Au2AlInO4 (R-3m)

Au2AlInO4 was modelled from AgGaO2 (R-3m) by making a 1 + 1 superlattice of Ga and Al (0001) planes, then replacing Ag by Au, then replacing Ga by In.

How was it computed?
The geometry is from r2SCAN (500 eV cutoff) under symmetry constraints. Values from the hybrid HSE06, PBEsol and the machine-learned potential PET-OMat-S follow a separate relaxation.

Computing times, on virtual CPUs of a shared AMD EPYC server
Method | k-points | One run
r2SCAN | 14×14×14 | 2.3 min on 1 CPU
PBEsol | 14×14×14 | 84 s on 1 CPU
r2SCAN (second run) | 14×14×14 | 95 s on 4 CPUs
HSE06 | 13×13×13 | 45 s on 16 CPUs
HISS | 13×13×13 | 49 s on 16 CPUs
PET-OMat-S | n/a | under 1 s on 1 CPU
One run is the wall time to compute the 8-atom cell from scratch, at fixed geometry with those k-points, plus any analysis of its bands, orbitals and charges, which differs between methods.

The density of states is a broadened average over interpolated bands, and can be 20% or more from the value at the Fermi level itself.

Where are the atoms?
data_Au2AlInO4
_symmetry_space_group_name_H-M 'R-3m'
_symmetry_Int_Tables_number 166
_cell_length_a 3.094
_cell_length_b 3.094
_cell_length_c 37.235
_cell_angle_alpha 90
_cell_angle_beta 90
_cell_angle_gamma 120
loop_
_atom_site_label
_atom_site_fract_x
_atom_site_fract_y
_atom_site_fract_z
O1 0 0 0.1906
O2 0 0 0.3022
Al1 0 0 0.5
In1 0 0 0
Au1 0 0 0.2465

What is known of its stability?
At 0 K, PBEsol finds no imaginary vibration at the zone centre.

What does the calculation predict?
Property | r2SCAN | HSE06 | PBEsol | PET-OMat-S
Band gap (eV) | 0.32 | 1.13 | 0.00 | n/a
Formation energy (eV/atom) | −1.530 | −1.366 | −1.382 | n/a
Volume per atom (Å³) | 12.86 | 12.86 | 12.75 | 13.30
Bulk modulus (GPa) | 162 | n/a | 158 | 136
Density of states at E_F (states/eV per atom) | n/a | n/a | 0.11 | n/a
Shear modulus (GPa) | 48 | n/a | 46 | 42
Debye temperature from elasticity (K) | 318 | n/a | 313 | 299
Highest phonon at Γ (cm⁻¹) | n/a | n/a | 692 | 660

In r2SCAN the valence edge is mainly Au d and O p; the conduction edge is mainly In s, O s and Au d. The hybrid HISS in a DFT program disagrees on the band gap, giving 1.91 eV.